Relaxed structures: NbAs

A uniaxial stress strained NbAs along [110]. Positive strain is tensile. The atoms and the rest of the lattice relaxed, so that the only stress is the imposed one.

NbAs (I41md), relaxed in r2SCAN (our DFT code):
{"group": "I4_1md", "cell": {"a": 3.456, "c": 11.784}, "sites": [["As", "4a", 0, 0, 0.3332], ["Nb", "4a", 0, 0, 0.7508]]}

NbAs (I41md), relaxed in BEEF-vdW (VASP):
{"group": "I4_1md", "cell": {"a": 3.48, "c": 11.755}, "sites": [["As", "4a", 0, 0, 0.3328], ["Nb", "4a", 0, 0, 0.7512]]}

NbAs (I41md), relaxed in rVV10 (Quantum ESPRESSO):
{"group": "I4_1md", "cell": {"a": 3.502, "c": 11.896}, "sites": [["As", "4a", 0, 0, 0.333], ["Nb", "4a", 0, 0, 0.751]]}

NbAs (I41md), relaxed in LAK (VASP):
{"group": "I4_1md", "cell": {"a": 3.488, "c": 11.894}, "sites": [["As", "4a", 0, 0, 0.3332], ["Nb", "4a", 0, 0, 0.7508]]}

NbAs (I41md), relaxed in HSE06 (our DFT code):
{"group": "I4_1md", "cell": {"a": 3.44, "c": 11.66}, "sites": [["As", "4a", 0, 0, 0.333], ["Nb", "4a", 0, 0, 0.751]]}

NbAs (I41md), relaxed in HSEsol (our DFT code):
{"group": "I4_1md", "cell": {"a": 3.42, "c": 11.568}, "sites": [["As", "4a", 0, 0, 0.3329], ["Nb", "4a", 0, 0, 0.7511]]}

NbAs (I41md), -0.75% uniaxial strain along [110], relaxed in r2SCAN (our DFT code):
{"group": "Fdd2", "cell": {"a": 4.851, "b": 4.888, "c": 11.826}, "sites": [["As", "8a", 0, 0, 0.6667], ["Nb", "8a", 0, 0, 0.2493]]}

NbAs (I41md), -0.75% uniaxial strain along [110], relaxed in PBEsol (our DFT code):
{"group": "Fdd2", "cell": {"a": 4.829, "b": 4.858, "c": 11.661}, "sites": [["As", "8a", 0, 0, 0.667], ["Nb", "8a", 0, 0, 0.249]]}

NbAs (I41md), -0.75% uniaxial strain along [110], relaxed in BEEF-vdW (VASP):
{"group": "Fdd2", "cell": {"a": 4.885, "b": 4.917, "c": 11.814}, "sites": [["As", "8a", 0, 0, 0.6669], ["Nb", "8a", 0, 0, 0.2491]]}

NbAs (I41md), -0.75% uniaxial strain along [110], relaxed in HSE06 (our DFT code):
{"group": "Fdd2", "cell": {"a": 4.828, "b": 4.864, "c": 11.7}, "sites": [["As", "8a", 0, 0, 0.6668], ["Nb", "8a", 0, 0, 0.2492]]}

NbAs (I41md), -0.75% uniaxial strain along [110], relaxed in HSEsol (our DFT code):
{"group": "Fdd2", "cell": {"a": 4.8, "b": 4.834, "c": 11.614}, "sites": [["As", "8a", 0, 0, 0.6669], ["Nb", "8a", 0, 0, 0.2491]]}

NbAs (I41md), -1.5% uniaxial strain along [110], relaxed in r2SCAN (our DFT code):
{"group": "Fdd2", "cell": {"a": 4.814, "b": 4.884, "c": 11.881}, "sites": [["As", "8a", 0, 0, 0.6664], ["Nb", "8a", 0, 0, 0.2496]]}

NbAs (I41md), -1.5% uniaxial strain along [110], relaxed in PBEsol (our DFT code):
{"group": "Fdd2", "cell": {"a": 4.793, "b": 4.856, "c": 11.712}, "sites": [["As", "8a", 0, 0, 0.6667], ["Nb", "8a", 0, 0, 0.2493]]}

NbAs (I41md), -1.5% uniaxial strain along [110], relaxed in BEEF-vdW (VASP):
{"group": "Fdd2", "cell": {"a": 4.848, "b": 4.916, "c": 11.856}, "sites": [["As", "8a", 0, 0, 0.6667], ["Nb", "8a", 0, 0, 0.2493]]}

NbAs (I41md), -1.5% uniaxial strain along [110], relaxed in HSE06 (our DFT code):
{"group": "Fdd2", "cell": {"a": 4.792, "b": 4.861, "c": 11.752}, "sites": [["As", "8a", 0, 0, 0.6666], ["Nb", "8a", 0, 0, 0.2494]]}

NbAs (I41md), -1.5% uniaxial strain along [110], relaxed in HSEsol (our DFT code):
{"group": "Fdd2", "cell": {"a": 4.763, "b": 4.832, "c": 11.66}, "sites": [["As", "8a", 0, 0, 0.6667], ["Nb", "8a", 0, 0, 0.2493]]}

NbAs (I41md), -2.25% uniaxial strain along [110], relaxed in r2SCAN (our DFT code):
{"group": "Fdd2", "cell": {"a": 4.778, "b": 4.881, "c": 11.938}, "sites": [["As", "8a", 0, 0, 0.6662], ["Nb", "8a", 0, 0, 0.2498]]}

NbAs (I41md), -2.25% uniaxial strain along [110], relaxed in PBEsol (our DFT code):
{"group": "Fdd2", "cell": {"a": 4.756, "b": 4.854, "c": 11.758}, "sites": [["As", "8a", 0, 0, 0.6665], ["Nb", "8a", 0, 0, 0.2495]]}

NbAs (I41md), -2.25% uniaxial strain along [110], relaxed in BEEF-vdW (VASP):
{"group": "Fdd2", "cell": {"a": 4.811, "b": 4.914, "c": 11.903}, "sites": [["As", "8a", 0, 0, 0.6665], ["Nb", "8a", 0, 0, 0.2495]]}

NbAs (I41md), -2.25% uniaxial strain along [110], relaxed in rVV10 (Quantum ESPRESSO):
{"group": "Fdd2", "cell": {"a": 4.842, "b": 4.947, "c": 12.043}, "sites": [["As", "8a", 0, 0, 0.6663], ["Nb", "8a", 0, 0, 0.2497]]}

NbAs (I41md), -2.25% uniaxial strain along [110], relaxed in LAK (VASP):
{"group": "Fdd2", "cell": {"a": 4.822, "b": 4.928, "c": 12.042}, "sites": [["As", "8a", 0, 0, 0.6662], ["Nb", "8a", 0, 0, 0.2498]]}

NbAs (I41md), -2.25% uniaxial strain along [110], relaxed in HSE06 (our DFT code):
{"group": "Fdd2", "cell": {"a": 4.755, "b": 4.86, "c": 11.798}, "sites": [["As", "8a", 0, 0, 0.6664], ["Nb", "8a", 0, 0, 0.2496]]}

NbAs (I41md), -2.25% uniaxial strain along [110], relaxed in HSEsol (our DFT code):
{"group": "Fdd2", "cell": {"a": 4.727, "b": 4.83, "c": 11.709}, "sites": [["As", "8a", 0, 0, 0.6664], ["Nb", "8a", 0, 0, 0.2496]]}

NbAs (I41md), -2.25% uniaxial strain along [110], other dimensions held, relaxed in r2SCAN (our DFT code):
{"group": "Fdd2", "cell": {"a": 4.778, "b": 4.888, "c": 11.785}, "sites": [["As", "8a", 0, 0, 0.6665], ["Nb", "8a", 0, 0, 0.2495]]}

NbAs (I41md), -2.25% uniaxial strain along [110], other dimensions held, relaxed in PBEsol (our DFT code):
{"group": "Fdd2", "cell": {"a": 4.756, "b": 4.866, "c": 11.587}, "sites": [["As", "8a", 0, 0, 0.667], ["Nb", "8a", 0, 0, 0.249]]}

NbAs (I41md), -2.25% uniaxial strain along [110], other dimensions held, relaxed in BEEF-vdW (VASP):
{"group": "Fdd2", "cell": {"a": 4.811, "b": 4.922, "c": 11.754}, "sites": [["As", "8a", 0, 0, 0.6669], ["Nb", "8a", 0, 0, 0.2491]]}

NbAs (I41md), -2.25% uniaxial strain along [110], other dimensions held, relaxed in HSE06 (our DFT code):
{"group": "Fdd2", "cell": {"a": 4.755, "b": 4.865, "c": 11.66}, "sites": [["As", "8a", 0, 0, 0.6667], ["Nb", "8a", 0, 0, 0.2493]]}

NbAs (I41md), -2.25% uniaxial strain along [110], other dimensions held, relaxed in HSEsol (our DFT code):
{"group": "Fdd2", "cell": {"a": 4.727, "b": 4.836, "c": 11.568}, "sites": [["As", "8a", 0, 0, 0.6668], ["Nb", "8a", 0, 0, 0.2492]]}
